Relaxed structures: Zn2Sn3O8

In Zn2Sn3O8, every Zn atom was replaced by Mg or Cd. Each began in the structure of Zn2Sn3O8, and the atoms and the lattice relaxed within its symmetry.

Mg2Sn3O8 (C2/m), relaxed in PBEsol (VASP):
{"group": "C2/m", "cell": {"a": 10.042, "b": 6.14, "c": 5.367, "beta": 100.58}, "sites": [["Mg", "4i", 0.2049, 0.5, 0.0784], ["O", "4i", 0.1058, 0.5, 0.3669], ["O", "4i", 0.1062, 0, 0.3656], ["O", "8j", 0.125, 0.227, 0.8637], ["Sn", "2a", 0, 0, 0], ["Sn", "4h", 0, 0.2576, 0.5]]}

Cd2Sn3O8 (C2/m), held on the lattice of Zn2Sn3O8, relaxed in PBEsol (VASP):
{"group": "C2/m", "cell": {"a": 9.866, "b": 6.143, "c": 5.416, "beta": 100.03}, "sites": [["Cd", "4i", 0.1988, 0.5, 0.0873], ["O", "4i", 0.1087, 0, 0.3628], ["O", "4i", 0.1186, 0.5, 0.4189], ["O", "8j", 0.1152, 0.2275, 0.8558], ["Sn", "2a", 0, 0, 0], ["Sn", "4h", 0, 0.2536, 0.5]]}
